AlSbSe2Te (P3m1)

This crystal was modelled from InSbSe2Te (Cm; itself made from In2Se3 by substitution) by replacing In by Al.

How was it computed?
The geometry is from r2SCAN+D3(BJ) (VASP, 450 eV cutoff) under symmetry constraints. Values from the hybrid HSE06+D3(BJ) (VASP) and rev-vdW-DF2 (VASP) follow a separate relaxation.

Computing times, on virtual CPUs of a shared Intel Xeon server
Method | k-points | One run
r2SCAN+D3(BJ) (VASP) | 11×11×4 | 2.4 min on 1 CPU
rev-vdW-DF2 (VASP) | 11×11×4 | 78 s on 1 CPU
r2SCAN+rVV10 (VASP) | 11×11×4 | 3.4 min on 1 CPU
HSE06+D3(BJ) (VASP) | 10×10×4 | 6.4 min on 16 CPUs
RPA@r2SCAN (VASP) | n/a | 49 min on 16 CPUs
One run is the wall time to compute the 5-atom cell from scratch, at fixed geometry with those k-points, plus any analysis of its bands, orbitals and charges, which differs between methods. HSE06+D3(BJ) (VASP) takes its exact exchange from every second k-point along each axis. The RPA's time for a cell covers about twenty starts of its program, on the primitive cell and several k-meshes, which count as one run.

HSE06+D3(BJ) (VASP): In tests on layered crystals, this functional made a layer's own lattice about 1% too small, and put the layers about 3% too close. HSE06+D3(BJ) tends to make a metal's bands too wide and its moments too large, so a GGA is often nearer to measurement. The density of states is a broadened average over interpolated bands, and can be 20% or more from the value at the Fermi level itself.

What does the calculation predict?
Property | Method and value
Formation energy (eV/atom) | r2SCAN+D3(BJ) gives −0.500, HSE06+D3(BJ) gives −0.517, rev-vdW-DF2 gives −0.457
Volume per atom (Å³) | r2SCAN+D3(BJ) gives 25.54, HSE06+D3(BJ) gives 23.96, rev-vdW-DF2 gives 25.81
Bulk modulus (GPa) | r2SCAN+D3(BJ) gives 38, rev-vdW-DF2 gives 37
Density of states at E_F (states/eV per atom) | r2SCAN+D3(BJ) gives 0.03, HSE06+D3(BJ) gives 0.03, rev-vdW-DF2 gives 0.05
Shear modulus (GPa) | r2SCAN+D3(BJ) gives 19, rev-vdW-DF2 gives 18
Highest phonon at Γ (cm⁻¹) | rev-vdW-DF2 gives 304

It has no band gap in r2SCAN+D3(BJ), and the states at the Fermi level are mainly Se p, Sb p and Te p. It has none in HSE06+D3(BJ) either.

What is known of its stability?
At 0 K, rev-vdW-DF2 finds no imaginary vibration at the zone centre. The RPA's numerical error is about 5 meV per atom in a crystal with a clear gap and 15 in one without, or at times three times that, so it doesn't resolve smaller differences. In RPA@r2SCAN (VASP), at the r2SCAN+D3(BJ) geometry, this crystal's formation energy from the elements is −0.536 eV/atom.

Where are the atoms?
The crystal is trigonal (P3m1). Its primitive cell in extended XYZ format, in Å:
5
Lattice="3.365 -1.9428 0.005 3.365 1.9428 0.005 -0.0145 0 9.7667" pbc="T T T"
Se 0 0 0.336
Se 4.482 0 3.084
Al 2.241 0 1.881
Sb 4.475 0 8.044
Te 2.234 0 6.209